Relaxed structures: Sn2GeSe6

In Sn2GeSe6, every Ge atom was replaced by Si, Ti or Zr. Each began in the structure of Sn2GeSe6, and the atoms and the lattice relaxed within its symmetry.

Sn2GeSe6 (R-3), relaxed in r2SCAN+D3(BJ) (our DFT code):
{"group": "R-3", "cell": {"a": 6.499, "c": 18.55}, "sites": [["Ge", "3a", 0, 0, 0], ["Se", "18f", 0.002, 0.6833, 0.0832], ["Sn", "6c", 0, 0, 0.3327]]}

Sn2GeSe6 (R-3), relaxed in rVV10 (our DFT code):
{"group": "R-3", "cell": {"a": 6.693, "c": 17.994}, "sites": [["Ge", "3a", 0, 0, 0], ["Se", "18f", 0.0037, 0.6835, 0.088], ["Sn", "6c", 0, 0, 0.3321]]}

Sn2GeSe6 (R-3), relaxed in vdW-DF2 (VASP):
{"group": "R-3", "cell": {"a": 6.887, "c": 18.773}, "sites": [["Ge", "3a", 0, 0, 0], ["Se", "18f", 0.0024, 0.3213, 0.0856], ["Sn", "6c", 0, 0, 0.3327]]}

Sn2GeSe6 (R-3), relaxed in HSE06+D3(BJ) (our DFT code):
{"group": "R-3", "cell": {"a": 6.424, "c": 17.799}, "sites": [["Ge", "3a", 0, 0, 0], ["Se", "18f", 0.0033, 0.6846, 0.0861], ["Sn", "6c", 0, 0, 0.3321]]}

Sn2GeSe6 (R-3), relaxed in LDA (CP2K):
{"group": "R-3", "cell": {"a": 6.464, "c": 17.603}, "sites": [["Ge", "3a", 0, 0, 0], ["Se", "18f", 0.0036, 0.319, 0.0875], ["Sn", "6c", 0, 0, 0.3321]]}

Sn2SiSe6 (R-3), relaxed in r2SCAN+D3(BJ) (our DFT code):
{"group": "R-3", "cell": {"a": 6.437, "c": 18.563}, "sites": [["Se", "18f", 0.0026, 0.3091, 0.0817], ["Si", "3a", 0, 0, 0], ["Sn", "6c", 0, 0, 0.3324]]}

Sn2SiSe6 (R-3), relaxed in rVV10 (our DFT code):
{"group": "R-3", "cell": {"a": 6.597, "c": 18.218}, "sites": [["Se", "18f", 0.0044, 0.3079, 0.0852], ["Si", "3a", 0, 0, 0], ["Sn", "6c", 0, 0, 0.3318]]}

Sn2SiSe6 (R-3), relaxed in HSE06+D3(BJ) (our DFT code):
{"group": "R-3", "cell": {"a": 6.359, "c": 17.797}, "sites": [["Se", "18f", 0.0044, 0.3093, 0.0846], ["Si", "3a", 0, 0, 0], ["Sn", "6c", 0, 0, 0.3316]]}

Sn2SiSe6 (R-3), relaxed in LDA (CP2K):
{"group": "R-3", "cell": {"a": 6.391, "c": 17.84}, "sites": [["Se", "18f", 0.0038, 0.6948, 0.085], ["Si", "3a", 0, 0, 0], ["Sn", "6c", 0, 0, 0.332]]}

Sn2TiSe6 (R-3), relaxed in HSE06+D3(BJ) (our DFT code):
{"group": "R-3", "cell": {"a": 6.434, "c": 17.768}, "sites": [["Se", "18f", 0.0004, 0.6799, 0.0867], ["Sn", "6c", 0, 0, 0.333], ["Ti", "3a", 0, 0, 0]]}

Sn2TiSe6 (R-3), relaxed in LDA (CP2K) (doubtful: it relaxed to a cell whose proportions differ from the given one's by over 8%):
{"group": "R-3", "cell": {"a": 6.545, "c": 16.862}, "sites": [["Se", "18f", 0.0012, 0.3149, 0.9104], ["Sn", "6c", 0, 0, 0.3338], ["Ti", "3a", 0, 0, 0]]}

Sn2ZrSe6 (R-3), relaxed in vdW-DF2 (VASP):
{"group": "R-3", "cell": {"a": 7.006, "c": 18.861}, "sites": [["Se", "18f", 0.0013, 0.3264, 0.9148], ["Sn", "6c", 0, 0, 0.3337], ["Zr", "3a", 0, 0, 0]]}

Sn2ZrSe6 (R-3), relaxed in HSE06+D3(BJ) (our DFT code):
{"group": "R-3", "cell": {"a": 6.541, "c": 18.035}, "sites": [["Se", "18f", 0.0006, 0.6695, 0.2461], ["Sn", "6c", 0, 0, 0.3342], ["Zr", "3a", 0, 0, 0]]}

Sn2ZrSe6 (R-3), relaxed in LDA (CP2K):
{"group": "R-3", "cell": {"a": 6.599, "c": 17.648}, "sites": [["Se", "18f", 0.0009, 0.6643, 0.5781], ["Sn", "6c", 0, 0, 0.3341], ["Zr", "3a", 0, 0, 0]]}

Sn2SiSe6 (R-3), held on the lattice of Sn2GeSe6, relaxed in r2SCAN+D3(BJ) (our DFT code):
{"group": "R-3", "cell": {"a": 6.499, "c": 18.554}, "sites": [["Se", "18f", 0.0025, 0.6934, 0.0813], ["Si", "3a", 0, 0, 0], ["Sn", "6c", 0, 0, 0.3325]]}

Sn2SiSe6 (R-3), held on the lattice of Sn2GeSe6, relaxed in rVV10 (our DFT code):
{"group": "R-3", "cell": {"a": 6.693, "c": 17.973}, "sites": [["Se", "18f", 0.0045, 0.6966, 0.0856], ["Si", "3a", 0, 0, 0], ["Sn", "6c", 0, 0, 0.3318]]}

Sn2SiSe6 (R-3), held on the lattice of Sn2GeSe6, relaxed in HSE06+D3(BJ) (our DFT code):
{"group": "R-3", "cell": {"a": 6.424, "c": 17.8}, "sites": [["Se", "18f", 0.0041, 0.6948, 0.0841], ["Si", "3a", 0, 0, 0], ["Sn", "6c", 0, 0, 0.3318]]}

Sn2SiSe6 (R-3), held on the lattice of Sn2GeSe6, relaxed in LDA (CP2K):
{"group": "R-3", "cell": {"a": 6.464, "c": 17.59}, "sites": [["Se", "18f", 0.0041, 0.695, 0.0856], ["Si", "3a", 0, 0, 0], ["Sn", "6c", 0, 0, 0.3319]]}
